Crystal record: Mg6GaAl3O12 (Cm)

Mg6GaAl3O12 was modelled from Zn6GaAl3O12 (Cm; itself made from Zn3InGaO6 by substitution) by replacing Zn by Mg.

Our DFT code relaxed the cell in PBE, with our DFT code's soft PAW datasets, plane waves to 420 eV, Gaussian smearing of 0.02 eV. That geometry also served for the hybrid HSE06@PBE (GPAW). A copy was also relaxed with the machine-learned potential MACE-MPA-0.

Computing times, on virtual CPUs of a shared Intel Xeon (Granite Rapids) server
Method | k-points | One run
PBE (our DFT code) | 7×4×7 | 4.4 min on 2 CPUs
r2SCAN+D3(BJ)-ATM (our DFT code) | 7×4×7 | 6.1 min on 6 CPUs
HSE06@PBE (GPAW) | 4×2×4 | not given
MACE-MPA-0 | n/a | 1.2 s on 1 CPU
One run is the wall time to compute the 22-atom cell from scratch, at fixed geometry with those k-points, plus any analysis of its bands, orbitals and charges, which differs between methods.

The crystal is monoclinic (Cm). Its primitive cell in extended XYZ format, in Å:
22
Lattice="0 3.1927 0 5.5316 0 -0.0001 -0.9217 -1.5964 -13.6551" pbc="T T T"
O 1.847 0 -10.143
O 0.006 0 -3.588
O 0.006 0 -7.559
O 1.903 0 -5.573
O 1.848 0 -0.996
O -0.001 0 -12.811
O 4.605 1.596 -10.142
O 2.759 1.596 -3.648
O 2.758 1.596 -7.497
O 4.557 1.596 -5.575
O 4.605 1.596 -0.995
O 2.766 1.596 -12.812
Al -0.001 0 -0.075
Al 2.76 1.596 -5.572
Al 2.766 1.596 -0.074
Mg 0 0 -10.814
Mg 1.856 0 -2.988
Mg 1.856 0 -8.155
Mg 2.765 1.596 -10.823
Mg 4.597 1.596 -2.987
Mg 4.596 1.596 -8.154
Ga 0.011 0 -5.572

Method | Band gap (eV) | Formation energy (eV/atom) | Volume per atom (Å³) | Bulk modulus (GPa)
PBE | 3.27 | −2.580 | 10.96 | n/a
HSE06@PBE | 4.89 | n/a | n/a | n/a
MACE-MPA-0 | n/a | −2.721 | 11.10 | 152

In PBE the gap is nearly direct; the valence edge is mainly O p.

At 0 K, MACE-MPA-0 finds no imaginary vibration in a supercell of 44 atoms.